Relaxed structures: BaCrO4

Films of BaCrO4 with (001) faces were cut to different thicknesses. Each has the bulk's composition, and bare surfaces. Indices refer to the conventional cell of the ordered crystal (Cmcm). The in-plane lattice was held at the bulk's, and all atoms relaxed.

The (001) surface of BaCrO4 (Cmcm), 4.0 Å film, relaxed in HSE06 (VASP):
6
Lattice="5.226 0.0033 0 -0.6475 5.1857 0 0 0 15.6326" pbc="T T F"
O 3.655 4.143 6.536
Ba 0.626 0.709 7.816
O 3.339 1.783 7.816
Cr 2.999 3.399 7.816
O 1.354 3.535 7.816
O 3.655 4.143 9.096

The (001) surface of BaCrO4 (Cmcm), 4.0 Å film, relaxed in PBEsol (VASP):
6
Lattice="5.164 0 0 -0.6431 5.1238 0 0 0 15.6326" pbc="T T F"
O 3.626 4.11 6.526
Ba 0.625 0.708 7.816
O 3.295 1.722 7.816
Cr 2.96 3.355 7.816
O 1.299 3.484 7.816
O 3.626 4.11 9.106

The (001) surface of BaCrO4 (Cmcm), 4.0 Å film, relaxed in r2SCAN (VASP):
6
Lattice="5.2134 0.016 0 -0.6334 5.1748 0 0 0 15.6326" pbc="T T F"
O 3.666 4.155 6.516
Ba 0.64 0.725 7.816
O 3.334 1.757 7.816
Cr 2.999 3.399 7.816
O 1.328 3.527 7.816
O 3.666 4.155 9.116

The (001) surface of BaCrO4 (Cmcm), 7.9 Å film, relaxed in HSE06 (VASP):
12
Lattice="5.226 0.0033 0 -0.6475 5.1857 0 0 0 19.5997" pbc="T T F"
O 3.722 4.218 6.532
O 3.384 1.847 7.734
O 1.411 3.587 7.734
Cr 3.044 3.45 7.77
Ba 0.72 0.816 7.865
O 3.665 4.154 9.122
O 0.913 1.035 10.478
Ba 3.858 4.373 11.735
Cr 1.535 1.739 11.83
O 3.167 1.602 11.866
O 1.195 3.342 11.866
O 0.856 0.971 13.068

The (001) surface of BaCrO4 (Cmcm), 7.9 Å film, relaxed in PBEsol (VASP):
12
Lattice="5.164 0 0 -0.6431 5.1238 0 0 0 19.5997" pbc="T T F"
O 3.668 4.157 6.535
O 3.321 1.763 7.755
Cr 2.985 3.383 7.79
O 1.335 3.515 7.755
Ba 0.692 0.785 7.872
O 3.619 4.102 9.146
O 0.901 1.022 10.454
Ba 3.829 4.339 11.728
O 3.185 1.609 11.844
Cr 1.536 1.741 11.81
O 1.2 3.361 11.844
O 0.853 0.966 13.065

The (001) surface of BaCrO4 (Cmcm), 7.9 Å film, relaxed in r2SCAN (VASP):
12
Lattice="5.2134 0.016 0 -0.6334 5.1748 0 0 0 19.5997" pbc="T T F"
O 3.701 4.194 6.516
Ba 0.702 0.796 7.848
O 3.357 1.793 7.754
Cr 3.02 3.423 7.786
O 1.361 3.555 7.754
O 3.662 4.15 9.144
O 0.918 1.041 10.456
O 3.219 1.636 11.845
Cr 1.56 1.768 11.813
O 1.222 3.398 11.845
Ba 3.878 4.395 11.752
O 0.879 0.997 13.084

The (001) surface of BaCrO4 (Cmcm), 15.9 Å film, relaxed in HSE06 (VASP):
24
Lattice="5.226 0.0033 0 -0.6475 5.1857 0 0 0 27.5339" pbc="T T F"
O 3.71 4.205 6.498
O 3.374 1.835 7.709
Cr 3.035 3.439 7.742
O 1.401 3.576 7.709
Ba 0.706 0.8 7.819
O 3.66 4.148 9.086
O 0.923 1.046 10.456
O 3.193 1.64 11.768
Cr 1.57 1.779 11.767
O 1.23 3.372 11.768
Ba 3.87 4.386 11.754
O 0.923 1.046 13.072
O 3.655 4.143 14.462
Ba 0.708 0.803 15.78
O 3.349 1.817 15.766
Cr 3.008 3.41 15.767
O 1.386 3.549 15.766
O 3.656 4.143 17.077
O 0.918 1.041 18.448
Ba 3.872 4.389 19.715
O 3.178 1.613 19.825
Cr 1.544 1.75 19.792
O 1.204 3.354 19.825
O 0.868 0.984 21.036

The (001) surface of BaCrO4 (Cmcm), 15.9 Å film, relaxed in PBEsol (VASP):
24
Lattice="5.164 0 0 -0.6431 5.1238 0 0 0 27.5339" pbc="T T F"
O 3.664 4.152 6.529
O 3.318 1.758 7.756
Cr 2.982 3.38 7.788
O 1.332 3.511 7.756
Ba 0.686 0.778 7.854
O 3.62 4.102 9.137
O 0.916 1.038 10.46
O 3.21 1.646 11.784
Cr 1.57 1.779 11.781
O 1.233 3.39 11.784
Ba 3.841 4.353 11.771
O 0.914 1.036 13.096
O 3.607 4.088 14.438
O 3.288 1.734 15.75
O 1.311 3.478 15.75
Ba 0.68 0.771 15.763
Cr 2.951 3.344 15.753
O 3.605 4.086 17.074
O 0.901 1.022 18.396
Cr 1.538 1.744 19.746
Ba 3.835 4.346 19.68
O 3.189 1.613 19.778
O 1.203 3.365 19.778
O 0.857 0.972 21.005

The (001) surface of BaCrO4 (Cmcm), 15.9 Å film, relaxed in r2SCAN (VASP):
24
Lattice="5.2134 0.016 0 -0.6334 5.1748 0 0 0 27.5339" pbc="T T F"
O 3.696 4.189 6.485
O 3.355 1.789 7.732
O 1.357 3.552 7.732
Ba 0.697 0.79 7.81
Cr 3.018 3.42 7.76
O 3.663 4.151 9.11
O 0.941 1.066 10.438
O 3.247 1.676 11.77
Cr 1.598 1.811 11.767
O 1.258 3.431 11.77
Ba 3.894 4.413 11.761
O 0.938 1.063 13.089
O 3.642 4.127 14.445
Ba 0.686 0.778 15.772
O 3.322 1.76 15.764
Cr 2.982 3.38 15.767
O 1.333 3.515 15.764
O 3.639 4.125 17.096
O 0.917 1.039 18.424
Ba 3.883 4.401 19.724
O 3.223 1.639 19.802
Cr 1.562 1.771 19.774
O 1.225 3.402 19.802
O 0.884 1.002 21.048
